Relaxed structures: Fe3Ni4Ga

In Fe3Ni4Ga, a fraction x of the Ga atoms was replaced by Al. Every composition used one cell of 16 atoms with 2 of these sites, and the atoms and the lattice relaxed.

Fe3Ni4Ga (Fmmm), spin-polarized, relaxed in PBEsol:
{"group": "Fmmm", "cell": {"a": 5.001, "b": 5.002, "c": 14.067}, "sites": [["Fe", "4a", 0, 0, 0], ["Fe", "8i", 0, 0, 0.252], ["Ga", "4b", 0, 0, 0.5], ["Ni", "16j", 0.25, 0.25, 0.1264]]}

Fe3Ni4Ga (Fmmm), spin-polarized, relaxed in r2SCAN:
{"group": "Fmmm", "cell": {"a": 5.131, "b": 5.132, "c": 13.877}, "sites": [["Fe", "4a", 0, 0, 0], ["Fe", "8i", 0, 0, 0.2517], ["Ga", "4b", 0, 0, 0.5], ["Ni", "16j", 0.25, 0.25, 0.1239]]}

Fe6Ni8AlGa (Cmmm), spin-polarized, relaxed in r2SCAN:
{"group": "Cmmm", "cell": {"a": 5.14, "b": 13.821, "c": 5.139}, "sites": [["Al", "2b", 0, 0.5, 0], ["Fe", "2a", 0, 0, 0], ["Fe", "2c", 0, 0.5, 0.5], ["Fe", "4i", 0, 0.2523, 0], ["Fe", "4j", 0, 0.2486, 0.5], ["Ga", "2d", 0, 0, 0.5], ["Ni", "16r", 0.2498, 0.3764, 0.2495]]}

Fe3Ni4Al (I4/mmm), spin-polarized, relaxed in PBEsol:
{"group": "I4/mmm", "cell": {"a": 3.536, "c": 14.019}, "sites": [["Al", "2b", 0, 0, 0.5], ["Fe", "2a", 0, 0, 0], ["Fe", "4e", 0, 0, 0.252], ["Ni", "8g", 0, 0.5, 0.1261]]}

Fe3Ni4Al (started in I4/mmm), spin-polarized, relaxed in r2SCAN:
{"group": "Fmmm", "cell": {"a": 5.142, "b": 5.144, "c": 13.784}, "sites": [["Al", "4b", 0, 0, 0.5], ["Fe", "4a", 0, 0, 0], ["Fe", "8i", 0, 0, 0.2519], ["Ni", "16j", 0.25, 0.25, 0.1234]]}
